Relaxed structures: SrRuO3

Biaxial strain was applied to SrRuO3 in the (001) plane. Positive strain is tensile. Indices refer to the conventional cell of the ordered crystal (I4/mcm). The atoms and the rest of the lattice relaxed, so that the only stress is the imposed one.

SrRuO3 (I4/mcm), -1% biaxial strain in the (001) plane, spin-polarized, relaxed in r2SCAN (VASP):
{"group": "I4/mcm", "cell": {"a": 5.469, "c": 8.052}, "sites": [["O", "4a", 0, 0, 0.25], ["O", "8h", 0.2023, 0.2977, 0.5], ["Ru", "4c", 0, 0, 0], ["Sr", "4b", 0, 0.5, 0.25]]}

SrRuO3 (I4/mcm), -2% biaxial strain in the (001) plane, spin-polarized, relaxed in r2SCAN (VASP):
{"group": "I4/mcm", "cell": {"a": 5.414, "c": 8.126}, "sites": [["O", "4a", 0, 0, 0.25], ["O", "8h", 0.1984, 0.3016, 0.5], ["Ru", "4c", 0, 0, 0], ["Sr", "4b", 0, 0.5, 0.25]]}

SrRuO3 (I4/mcm), -2% biaxial strain in the (001) plane, spin-polarized, relaxed in PBEsol (Quantum ESPRESSO):
{"group": "I4/mcm", "cell": {"a": 5.373, "c": 8.055}, "sites": [["O", "4a", 0, 0, 0.25], ["O", "8h", 0.196, 0.304, 0.5], ["Ru", "4c", 0, 0, 0], ["Sr", "4b", 0, 0.5, 0.25]]}

SrRuO3 (I4/mcm), -3% biaxial strain in the (001) plane, spin-polarized, relaxed in r2SCAN (VASP):
{"group": "I4/mcm", "cell": {"a": 5.359, "c": 8.204}, "sites": [["O", "4a", 0, 0, 0.25], ["O", "8h", 0.1943, 0.3057, 0.5], ["Ru", "4c", 0, 0, 0], ["Sr", "4b", 0, 0.5, 0.25]]}

SrRuO3 (I4/mcm), -3% biaxial strain in the (001) plane, spin-polarized, relaxed in PBEsol (Quantum ESPRESSO) (doubtful):
{"group": "I4/mcm", "cell": {"a": 5.318, "c": 8.153}, "sites": [["O", "4a", 0, 0, 0.25], ["O", "8h", 0.1928, 0.3072, 0.5], ["Ru", "4c", 0, 0, 0], ["Sr", "4b", 0, 0.5, 0.25]]}

SrRuO3 (I4/mcm), -3% biaxial strain in the (001) plane, other dimensions held, spin-polarized, relaxed in r2SCAN (VASP):
{"group": "I4/mcm", "cell": {"a": 5.359, "c": 7.987}, "sites": [["O", "4a", 0, 0, 0.25], ["O", "8h", 0.1974, 0.3026, 0.5], ["Ru", "4c", 0, 0, 0], ["Sr", "4b", 0, 0.5, 0.25]]}

SrRuO3 (I4/mcm), -3% biaxial strain in the (001) plane, other dimensions held, spin-polarized, relaxed in PBEsol (Quantum ESPRESSO) (doubtful):
{"group": "I4/mcm", "cell": {"a": 5.318, "c": 7.913}, "sites": [["O", "4a", 0, 0, 0.25], ["O", "8h", 0.1948, 0.3052, 0.5], ["Ru", "4c", 0, 0, 0], ["Sr", "4b", 0, 0.5, 0.25]]}
